Trigonal LuScSe2 from first principles

LuScSe2 was built from YScSe2 (R3m) by replacing Y by Lu.

r2SCAN: meta-GGA DFT (our DFT code), gave the structure
PBEsol: plane-wave DFT (our DFT code), relaxed for itself

Computing times, on virtual CPUs of a shared AMD EPYC server
Method | k-points | One run
r2SCAN (our DFT code) | 11×11×11 | 1.7 min on 1 CPU
PBEsol (our DFT code) | 11×11×11 | 53 s on 1 CPU
mBEEF (VASP) | 11×11×11 | not given
r2SCAN+SOC (our DFT code) | 11×11×11 | 95 s on 2 CPUs
HISS (our DFT code) | 9×9×9 | 72 s on 8 CPUs
HSE06 (our DFT code) | 9×9×9 | 64 s on 8 CPUs
One run is the wall time to compute the 4-atom cell from scratch, at fixed geometry with those k-points, plus any analysis of its bands, orbitals and charges, which differs between methods.

The plasma energy is the unscreened one, from the bands' slopes on the Fermi surface, which was sampled on a fine grid of its own, and not on the k-mesh. It is not the plasmon's energy, which is shifted by transitions between bands. Among metals that have been measured, Drude fits to optical data mostly come within 10% of such values for simple and noble metals. They are up to about 40% lower for transition metals and their compounds, and lower still for strongly correlated ones. The mean over directions is a root mean square. The resistivity is only the part that phonons cause in a perfect, ordered crystal, by the Boltzmann equation with harmonic phonons and no thermal expansion. In tests, half of 74 compounds measured 1.1 to 2 times r2SCAN's value, or 1.2 to 2.1 times PBEsol's, in part from their defects. A quarter measured more, carbides often several times as much, and a few about a third less than was computed. The mean over directions is the inverse of the mean conductivity, and is near a polycrystal's value.

The crystal is trigonal (R3m). Its primitive cell in fractional coordinates:
a, b, c = 3.805, 3.805, 7.167 Å; α, β, γ = 90°, 105.39°, 120°
Sc 0.6481 0.824 0.4721
Se 0.8343 0.4172 0.2515
Se 0.4836 0.2418 0.7254
Lu 0.9996 0.9998 0.9994

Property | r2SCAN | PBEsol
Formation energy (eV/atom) | −1.814 | −1.670
Volume per atom (Å³) | 21.38 | 20.65
Resistivity from phonons at 300 K (mean over directions), in μΩ cm | n/a | 43.9
Drude plasma energy (mean over directions), in eV | 2.02 | 2.20

It has no band gap in r2SCAN, and the states at the Fermi level are mainly Sc d and Lu d. It has none in HISS or HSE06 either.

At 0 K, r2SCAN finds no imaginary vibration in a supercell of 256 atoms.